Computed properties of IrPdGe2 (P21)

This crystal was modelled from RuPdGe2 (P21; itself made from CoSi by substitution) by replacing Ru by Ir.

How was it computed?
GPAW relaxed the cell in PBE, with GPAW's PBE PAW data sets, plane waves to 650 eV, Gaussian smearing of 0.1 eV. A copy was also relaxed with the machine-learned potential PET-OMat-S.

Computing times, on virtual CPUs of a shared server
Method | k-points | One run
PBE (GPAW) | 7×7×7 | 2.4 min on 4 CPUs
r2SCAN (VASP) | 7×7×7 | not given
PET-OMat-S | n/a | under 1 s on 1 CPU
One run is the wall time to compute the 8-atom cell from scratch, at fixed geometry with those k-points, plus any analysis of its bands, orbitals and charges, which differs between methods.

The density of states is a broadened average over interpolated bands, and can be 20% or more from the value at the Fermi level itself.

Where are the atoms?
The crystal is monoclinic (P21). Its primitive cell in POSCAR format:
IrPdGe2
1.0
0.15 0 -4.9534
0 4.9936 0
4.9923 0 -0.0142
Ge Ir Pd
4 2 2
Direct
0.9017 0.3381 0.339
0.0983 0.8381 0.661
0.4205 0.6629 0.1601
0.5795 0.1629 0.8399
0.6071 0.6564 0.6519
0.3929 0.1564 0.3481
0.0839 0.3426 0.8437
0.9161 0.8426 0.1563

What is known of its stability?
At 0 K, PET-OMat-S finds no imaginary vibration in a supercell of 64 atoms.

What does the calculation predict?
Method | Formation energy (eV/atom) | Volume per atom (Å³) | Bulk modulus (GPa) | Density of states at E_F (states/eV per atom)
PBE | −0.232 | 15.43 | n/a | 0.57
PET-OMat-S | −0.254 | 15.49 | 150 | n/a

It has no band gap in PBE.